Relaxed structures: TiWB2

In TiWB2, every Ti atom was replaced by Sc, Nb or Hf. Each began in the structure of TiWB2, and the atoms and the lattice relaxed within its symmetry.

TiWB2 (Amm2), relaxed in r2SCAN (VASP):
{"group": "Amm2", "cell": {"a": 3.074, "b": 3.174, "c": 8.416}, "sites": [["B", "2a", 0, 0, 0.2929], ["B", "2b", 0.5, 0, 0.4137], ["Ti", "2a", 0, 0, 0.9999], ["W", "2b", 0.5, 0, 0.7069]]}

ScWB2 (Amm2), relaxed in PBEsol (VASP):
{"group": "Amm2", "cell": {"a": 3.086, "b": 3.249, "c": 8.902}, "sites": [["B", "2a", 0, 0, 0.2922], ["B", "2b", 0.5, 0, 0.4006], ["Sc", "2a", 0, 0, 0.0051], ["W", "2b", 0.5, 0, 0.7155]]}

HfWB2 (Amm2), relaxed in PBEsol (VASP):
{"group": "Amm2", "cell": {"a": 3.147, "b": 3.254, "c": 8.772}, "sites": [["B", "2a", 0, 0, 0.2929], ["B", "2b", 0.5, 0, 0.4048], ["Hf", "2a", 0, 0, 0.0028], ["W", "2b", 0.5, 0, 0.7127]]}

ScWB2 (Amm2), held on the lattice of TiWB2, relaxed in r2SCAN (VASP):
{"group": "Amm2", "cell": {"a": 3.074, "b": 3.174, "c": 8.416}, "sites": [["B", "2a", 0, 0, 0.2904], ["B", "2b", 0.5, 0, 0.4068], ["Sc", "2a", 0, 0, 0.004], ["W", "2b", 0.5, 0, 0.7122]]}

ScWB2 (Amm2), held on the lattice of TiWB2, relaxed in PBEsol (VASP):
{"group": "Amm2", "cell": {"a": 3.062, "b": 3.157, "c": 8.372}, "sites": [["B", "2a", 0, 0, 0.2904], ["B", "2b", 0.5, 0, 0.4078], ["Sc", "2a", 0, 0, 0.0036], ["W", "2b", 0.5, 0, 0.7115]]}
